Relaxed structures: BaCd2Sb2

Films of BaCd2Sb2 with (11-20) faces were cut to different thicknesses. Each has the bulk's composition, and bare surfaces. Indices refer to the conventional cell of the ordered crystal (P-3m1). The in-plane lattice was held at the bulk's, and all atoms relaxed.

The (11-20) surface of BaCd2Sb2 (P-3m1), 4.9 Å film, relaxed in PBE (VASP):
10
Lattice="8.1563 0 0 0 8.4377 0 0 0 15.4352" pbc="T T F"
Sb 6.015 1.407 6.307
Sb 2.141 7.031 6.307
Ba 0 4.219 6.749
Cd 3.107 1.212 6.968
Cd 5.049 7.226 6.968
Cd 5.049 3.007 8.467
Cd 3.107 5.431 8.467
Ba 0 0 8.686
Sb 2.141 2.812 9.129
Sb 6.015 5.625 9.129

The (11-20) surface of BaCd2Sb2 (P-3m1), 7.3 Å film, relaxed in PBE (VASP):
15
Lattice="8.1563 0 0 0 8.4377 0 0 0 17.8704" pbc="T T F"
Sb 5.939 1.432 6.325
Sb 2.217 7.005 6.325
Ba 0 4.219 6.491
Cd 3.14 1.23 6.916
Cd 5.017 7.208 6.916
Ba 0 0 8.935
Cd 5.421 2.608 8.935
Sb 2.025 2.968 8.935
Sb 6.131 5.47 8.935
Cd 2.736 5.83 8.935
Cd 3.14 1.23 10.954
Cd 5.017 7.208 10.954
Ba 0 4.219 11.379
Sb 5.939 1.432 11.545
Sb 2.217 7.005 11.545

The (11-20) surface of BaCd2Sb2 (P-3m1), 9.7 Å film, relaxed in PBE (VASP):
20
Lattice="8.1563 0 0 0 8.4377 0 0 0 20.3056" pbc="T T F"
Sb 5.922 1.464 6.319
Sb 2.234 6.974 6.319
Ba 0 4.219 6.621
Cd 3.117 1.213 6.896
Cd 5.039 7.225 6.896
Ba 0 0 8.74
Cd 5.229 2.735 8.856
Cd 2.928 5.703 8.856
Sb 2.098 2.889 8.983
Sb 6.058 5.549 8.983
Sb 6.058 1.33 11.322
Sb 2.098 7.108 11.322
Cd 2.928 1.484 11.45
Cd 5.229 6.954 11.45
Ba 0 4.219 11.565
Cd 5.039 3.006 13.41
Cd 3.117 5.432 13.41
Ba 0 0 13.684
Sb 2.234 2.755 13.987
Sb 5.922 5.683 13.987
